Relaxed structures: Sc3InN4

Films of Sc3InN4 with (11-20) faces were cut to different thicknesses. Each has the bulk's composition, and bare surfaces. Indices refer to the conventional cell of the ordered crystal (R-3m). On the cubic axes of the simpler crystal in which Sc and In aren't told apart, (11-20) is of the type {110}. The in-plane lattice was held at the bulk's, and all atoms relaxed.

The (11-20) surface of Sc3InN4 (R-3m), 4.9 Å film, relaxed in PBE (VASP):
24
Lattice="10.6478 0 0 -0.9857 5.5239 0 0 0 16.2396" pbc="T T F"
In -0.493 2.762 6.364
Sc 5.324 0 6.636
N 9.082 0.478 6.558
Sc 2.378 1.518 6.619
N 6.263 1.988 6.616
N 3.399 3.536 6.616
Sc 7.284 4.006 6.619
N 0.58 5.046 6.558
In 0 0 8.12
N 3.876 0.75 8.12
Sc 7.745 1.289 8.12
N 1.07 2.194 8.12
Sc 4.831 2.762 8.12
N 8.592 3.33 8.12
Sc 1.917 4.235 8.12
N 5.786 4.774 8.12
Sc 5.324 0 9.603
Sc 2.378 1.518 9.62
N 6.263 1.988 9.623
N 3.399 3.536 9.623
Sc 7.284 4.006 9.62
N 9.082 0.478 9.682
N 0.58 5.046 9.682
In -0.493 2.762 9.876

The (11-20) surface of Sc3InN4 (R-3m), 6.5 Å film, relaxed in PBE (VASP):
32
Lattice="10.6478 0 0 -0.9857 5.5239 0 0 0 17.8594" pbc="T T F"
N 9.143 0.704 6.498
In -0.493 2.762 6.506
N 0.519 4.82 6.498
Sc 5.324 0 6.665
Sc 2.419 1.438 6.658
N 6.294 2.095 6.683
N 3.368 3.429 6.683
Sc 7.243 4.086 6.658
In 0 0 7.955
N 3.874 0.688 7.969
Sc 7.76 1.381 7.978
Sc 4.831 2.762 8.008
Sc 1.902 4.142 7.978
N 5.789 4.836 7.969
N 1.052 2.075 8.062
N 8.61 3.449 8.062
N 9.103 0.687 9.798
N 0.559 4.837 9.798
Sc 5.324 0 9.852
Sc 2.395 1.38 9.882
N 6.281 2.074 9.89
In -0.493 2.762 9.904
N 3.381 3.45 9.89
Sc 7.267 4.143 9.882
N 3.861 0.667 11.177
Sc 7.736 1.324 11.201
Sc 4.831 2.762 11.195
Sc 1.926 4.2 11.201
N 5.801 4.856 11.177
In 0 0 11.353
N 1.012 2.058 11.361
N 8.65 3.466 11.361

The (11-20) surface of Sc3InN4 (R-3m), 8.1 Å film, relaxed in PBE (VASP):
40
Lattice="10.6478 0 0 -0.9857 5.5239 0 0 0 19.4792" pbc="T T F"
In -0.493 2.762 6.425
N 9.152 0.732 6.499
N 0.51 4.792 6.499
Sc 2.444 1.478 6.634
N 6.285 2.088 6.649
N 3.377 3.436 6.649
Sc 7.218 4.046 6.634
Sc 5.324 0 6.668
In 0 0 7.98
Sc 7.73 1.394 8.049
Sc 1.932 4.13 8.049
N 3.877 0.685 8.051
N 1.105 2.07 8.083
Sc 4.831 2.762 8.099
N 8.557 3.454 8.083
N 5.785 4.839 8.051
Sc 5.324 0 9.74
N 9.163 0.68 9.74
Sc 2.391 1.375 9.74
N 6.262 2.043 9.74
In -0.493 2.762 9.74
N 3.4 3.481 9.74
Sc 7.271 4.149 9.74
N 0.499 4.843 9.74
N 3.877 0.685 11.429
Sc 7.73 1.394 11.43
N 1.105 2.07 11.397
Sc 4.831 2.762 11.381
N 8.557 3.454 11.397
Sc 1.932 4.13 11.43
N 5.785 4.839 11.429
In 0 0 11.5
Sc 5.324 0 12.811
Sc 2.444 1.478 12.846
N 6.285 2.088 12.831
N 3.377 3.436 12.831
Sc 7.218 4.046 12.846
N 9.152 0.732 12.98
N 0.51 4.792 12.98
In -0.493 2.762 13.054
